Relaxed structures: In4NAs3

Biaxial strain was applied to In4NAs3 in the (0001) plane. Positive strain is tensile. Indices refer to the conventional cell of the ordered crystal (R3m). The atoms and the rest of the lattice relaxed, so that the only stress is the imposed one.

In4NAs3 (R3m), relaxed in r2SCAN (our DFT code):
{"group": "R3m", "cell": {"a": 4.128, "c": 40.738}, "sites": [["As", "3a", 0, 0, 0.2561], ["As", "3a", 0, 0, 0.5006], ["As", "3a", 0, 0, 0.7449], ["In", "3a", 0, 0, 0.0532], ["In", "3a", 0, 0, 0.3209], ["In", "3a", 0, 0, 0.5651], ["In", "3a", 0, 0, 0.8092], ["N", "3a", 0, 0, 0.0001]]}

In4NAs3 (R3m), relaxed in PBEsol (our DFT code):
{"group": "R3m", "cell": {"a": 4.107, "c": 40.7}, "sites": [["As", "3a", 0, 0, 0.2562], ["As", "3a", 0, 0, 0.5007], ["As", "3a", 0, 0, 0.745], ["In", "3a", 0, 0, 0.0529], ["In", "3a", 0, 0, 0.3211], ["In", "3a", 0, 0, 0.565], ["In", "3a", 0, 0, 0.809], ["N", "3a", 0, 0, 0.9999]]}

In4NAs3 (R3m), relaxed in r2SCAN+D4 (our DFT code):
{"group": "R3m", "cell": {"a": 4.113, "c": 40.625}, "sites": [["As", "3a", 0, 0, 0.255], ["As", "3a", 0, 0, 0.4994], ["As", "3a", 0, 0, 0.7438], ["In", "3a", 0, 0, 0.1909], ["In", "3a", 0, 0, 0.4349], ["In", "3a", 0, 0, 0.679], ["In", "3a", 0, 0, 0.9469], ["N", "3a", 0, 0, 0]]}

In4NAs3 (R3m), relaxed in TM (VASP):
{"group": "R3m", "cell": {"a": 4.099, "c": 40.716}, "sites": [["As", "3a", 0, 0, 0.255], ["As", "3a", 0, 0, 0.4991], ["As", "3a", 0, 0, 0.7434], ["In", "3a", 0, 0, 0.191], ["In", "3a", 0, 0, 0.4349], ["In", "3a", 0, 0, 0.6786], ["In", "3a", 0, 0, 0.9473], ["N", "3a", 0, 0, 0.0005]]}

In4NAs3 (R3m), relaxed in HSE06 (our DFT code):
{"group": "R3m", "cell": {"a": 4.127, "c": 40.675}, "sites": [["As", "3a", 0, 0, 0.2551], ["As", "3a", 0, 0, 0.4995], ["As", "3a", 0, 0, 0.744], ["In", "3a", 0, 0, 0.1908], ["In", "3a", 0, 0, 0.435], ["In", "3a", 0, 0, 0.6792], ["In", "3a", 0, 0, 0.9467], ["N", "3a", 0, 0, 0.9998]]}

In4NAs3 (R3m), relaxed in optB88-vdW (SIESTA):
{"group": "R3m", "cell": {"a": 4.204, "c": 41.475}, "sites": [["As", "3a", 0, 0, 0.2559], ["As", "3a", 0, 0, 0.5005], ["As", "3a", 0, 0, 0.7451], ["In", "3a", 0, 0, 0.0532], ["In", "3a", 0, 0, 0.321], ["In", "3a", 0, 0, 0.565], ["In", "3a", 0, 0, 0.8092], ["N", "3a", 0, 0, 0.0001]]}

In4NAs3 (R3m), -0.8% biaxial strain in the (0001) plane, relaxed in r2SCAN (our DFT code):
{"group": "R3m", "cell": {"a": 4.095, "c": 40.945}, "sites": [["As", "3a", 0, 0, 0.2549], ["As", "3a", 0, 0, 0.4992], ["As", "3a", 0, 0, 0.7437], ["In", "3a", 0, 0, 0.1911], ["In", "3a", 0, 0, 0.4351], ["In", "3a", 0, 0, 0.6791], ["In", "3a", 0, 0, 0.947], ["N", "3a", 0, 0, 0.9999]]}

In4NAs3 (R3m), -0.8% biaxial strain in the (0001) plane, relaxed in PBEsol (our DFT code):
{"group": "R3m", "cell": {"a": 4.074, "c": 40.921}, "sites": [["As", "3a", 0, 0, 0.2565], ["As", "3a", 0, 0, 0.5009], ["As", "3a", 0, 0, 0.7452], ["In", "3a", 0, 0, 0.0527], ["In", "3a", 0, 0, 0.3211], ["In", "3a", 0, 0, 0.5648], ["In", "3a", 0, 0, 0.8088], ["N", "3a", 0, 0, 0]]}

In4NAs3 (R3m), -0.8% biaxial strain in the (0001) plane, relaxed in HSE06 (our DFT code):
{"group": "R3m", "cell": {"a": 4.094, "c": 40.878}, "sites": [["As", "3a", 0, 0, 0.2563], ["As", "3a", 0, 0, 0.5007], ["As", "3a", 0, 0, 0.7451], ["In", "3a", 0, 0, 0.053], ["In", "3a", 0, 0, 0.3208], ["In", "3a", 0, 0, 0.5649], ["In", "3a", 0, 0, 0.809], ["N", "3a", 0, 0, 0.0002]]}

In4NAs3 (R3m), -0.8% biaxial strain in the (0001) plane, relaxed in optB88-vdW (SIESTA):
{"group": "R3m", "cell": {"a": 4.17, "c": 41.685}, "sites": [["As", "3a", 0, 0, 0.2561], ["As", "3a", 0, 0, 0.5007], ["As", "3a", 0, 0, 0.7452], ["In", "3a", 0, 0, 0.053], ["In", "3a", 0, 0, 0.3209], ["In", "3a", 0, 0, 0.5649], ["In", "3a", 0, 0, 0.8089], ["N", "3a", 0, 0, 0.0002]]}

In4NAs3 (R3m), -1.6% biaxial strain in the (0001) plane, relaxed in r2SCAN (our DFT code):
{"group": "R3m", "cell": {"a": 4.062, "c": 41.156}, "sites": [["As", "3a", 0, 0, 0.2547], ["As", "3a", 0, 0, 0.499], ["As", "3a", 0, 0, 0.7434], ["In", "3a", 0, 0, 0.1913], ["In", "3a", 0, 0, 0.4353], ["In", "3a", 0, 0, 0.6792], ["In", "3a", 0, 0, 0.9473], ["N", "3a", 0, 0, 0.9998]]}

In4NAs3 (R3m), -1.6% biaxial strain in the (0001) plane, relaxed in PBEsol (our DFT code):
{"group": "R3m", "cell": {"a": 4.041, "c": 41.148}, "sites": [["As", "3a", 0, 0, 0.2568], ["As", "3a", 0, 0, 0.5011], ["As", "3a", 0, 0, 0.7454], ["In", "3a", 0, 0, 0.0524], ["In", "3a", 0, 0, 0.3211], ["In", "3a", 0, 0, 0.5646], ["In", "3a", 0, 0, 0.8085], ["N", "3a", 0, 0, 0]]}

In4NAs3 (R3m), -1.6% biaxial strain in the (0001) plane, relaxed in HSE06 (our DFT code):
{"group": "R3m", "cell": {"a": 4.061, "c": 41.086}, "sites": [["As", "3a", 0, 0, 0.2566], ["As", "3a", 0, 0, 0.5009], ["As", "3a", 0, 0, 0.7453], ["In", "3a", 0, 0, 0.0528], ["In", "3a", 0, 0, 0.3207], ["In", "3a", 0, 0, 0.5647], ["In", "3a", 0, 0, 0.8088], ["N", "3a", 0, 0, 0.0003]]}

In4NAs3 (R3m), -1.6% biaxial strain in the (0001) plane, relaxed in optB88-vdW (SIESTA):
{"group": "R3m", "cell": {"a": 4.137, "c": 41.896}, "sites": [["As", "3a", 0, 0, 0.2564], ["As", "3a", 0, 0, 0.5009], ["As", "3a", 0, 0, 0.7454], ["In", "3a", 0, 0, 0.0528], ["In", "3a", 0, 0, 0.3209], ["In", "3a", 0, 0, 0.5647], ["In", "3a", 0, 0, 0.8087], ["N", "3a", 0, 0, 0.0002]]}

In4NAs3 (R3m), -2.4% biaxial strain in the (0001) plane, relaxed in r2SCAN (our DFT code):
{"group": "R3m", "cell": {"a": 4.029, "c": 41.37}, "sites": [["As", "3a", 0, 0, 0.2545], ["As", "3a", 0, 0, 0.4988], ["As", "3a", 0, 0, 0.7432], ["In", "3a", 0, 0, 0.1915], ["In", "3a", 0, 0, 0.4355], ["In", "3a", 0, 0, 0.6793], ["In", "3a", 0, 0, 0.9475], ["N", "3a", 0, 0, 0.9998]]}

In4NAs3 (R3m), -2.4% biaxial strain in the (0001) plane, relaxed in PBEsol (our DFT code):
{"group": "R3m", "cell": {"a": 4.008, "c": 41.375}, "sites": [["As", "3a", 0, 0, 0.2544], ["As", "3a", 0, 0, 0.4987], ["As", "3a", 0, 0, 0.7429], ["In", "3a", 0, 0, 0.1917], ["In", "3a", 0, 0, 0.4356], ["In", "3a", 0, 0, 0.679], ["In", "3a", 0, 0, 0.9478], ["N", "3a", 0, 0, 0.9999]]}

In4NAs3 (R3m), -2.4% biaxial strain in the (0001) plane, relaxed in r2SCAN+D4 (our DFT code):
{"group": "R3m", "cell": {"a": 4.014, "c": 41.267}, "sites": [["As", "3a", 0, 0, 0.2569], ["As", "3a", 0, 0, 0.5013], ["As", "3a", 0, 0, 0.7456], ["In", "3a", 0, 0, 0.0524], ["In", "3a", 0, 0, 0.3208], ["In", "3a", 0, 0, 0.5645], ["In", "3a", 0, 0, 0.8084], ["N", "3a", 0, 0, 0.0001]]}

In4NAs3 (R3m), -2.4% biaxial strain in the (0001) plane, relaxed in TM (VASP):
{"group": "R3m", "cell": {"a": 4.0, "c": 41.467}, "sites": [["As", "3a", 0, 0, 0.2543], ["As", "3a", 0, 0, 0.4985], ["As", "3a", 0, 0, 0.7426], ["In", "3a", 0, 0, 0.1918], ["In", "3a", 0, 0, 0.4357], ["In", "3a", 0, 0, 0.6789], ["In", "3a", 0, 0, 0.948], ["N", "3a", 0, 0, 0.0002]]}

In4NAs3 (R3m), -2.4% biaxial strain in the (0001) plane, relaxed in HSE06 (our DFT code):
{"group": "R3m", "cell": {"a": 4.028, "c": 41.298}, "sites": [["As", "3a", 0, 0, 0.2545], ["As", "3a", 0, 0, 0.4988], ["As", "3a", 0, 0, 0.7432], ["In", "3a", 0, 0, 0.1915], ["In", "3a", 0, 0, 0.4355], ["In", "3a", 0, 0, 0.6794], ["In", "3a", 0, 0, 0.9474], ["N", "3a", 0, 0, 0.9997]]}

In4NAs3 (R3m), -2.4% biaxial strain in the (0001) plane, relaxed in optB88-vdW (SIESTA):
{"group": "R3m", "cell": {"a": 4.103, "c": 42.11}, "sites": [["As", "3a", 0, 0, 0.2567], ["As", "3a", 0, 0, 0.5011], ["As", "3a", 0, 0, 0.7456], ["In", "3a", 0, 0, 0.0526], ["In", "3a", 0, 0, 0.3208], ["In", "3a", 0, 0, 0.5645], ["In", "3a", 0, 0, 0.8085], ["N", "3a", 0, 0, 0.0003]]}

In4NAs3 (R3m), -2.4% biaxial strain in the (0001) plane, other dimensions held, relaxed in r2SCAN (our DFT code):
{"group": "R3m", "cell": {"a": 4.029, "c": 40.739}, "sites": [["As", "3a", 0, 0, 0.2547], ["As", "3a", 0, 0, 0.4989], ["As", "3a", 0, 0, 0.7433], ["In", "3a", 0, 0, 0.1913], ["In", "3a", 0, 0, 0.4353], ["In", "3a", 0, 0, 0.6791], ["In", "3a", 0, 0, 0.9473], ["N", "3a", 0, 0, 0.0001]]}

In4NAs3 (R3m), -2.4% biaxial strain in the (0001) plane, other dimensions held, relaxed in PBEsol (our DFT code):
{"group": "R3m", "cell": {"a": 4.008, "c": 40.7}, "sites": [["As", "3a", 0, 0, 0.2546], ["As", "3a", 0, 0, 0.4988], ["As", "3a", 0, 0, 0.743], ["In", "3a", 0, 0, 0.1915], ["In", "3a", 0, 0, 0.4353], ["In", "3a", 0, 0, 0.6788], ["In", "3a", 0, 0, 0.9476], ["N", "3a", 0, 0, 0.0003]]}

In4NAs3 (R3m), -2.4% biaxial strain in the (0001) plane, other dimensions held, relaxed in HSE06 (our DFT code):
{"group": "R3m", "cell": {"a": 4.028, "c": 40.675}, "sites": [["As", "3a", 0, 0, 0.2547], ["As", "3a", 0, 0, 0.499], ["As", "3a", 0, 0, 0.7433], ["In", "3a", 0, 0, 0.1912], ["In", "3a", 0, 0, 0.4353], ["In", "3a", 0, 0, 0.6792], ["In", "3a", 0, 0, 0.9472], ["N", "3a", 0, 0, 0]]}

In4NAs3 (R3m), -2.4% biaxial strain in the (0001) plane, other dimensions held, relaxed in optB88-vdW (SIESTA):
{"group": "R3m", "cell": {"a": 4.103, "c": 41.475}, "sites": [["As", "3a", 0, 0, 0.2566], ["As", "3a", 0, 0, 0.501], ["As", "3a", 0, 0, 0.7454], ["In", "3a", 0, 0, 0.0527], ["In", "3a", 0, 0, 0.3209], ["In", "3a", 0, 0, 0.5647], ["In", "3a", 0, 0, 0.8087], ["N", "3a", 0, 0, 0.9999]]}
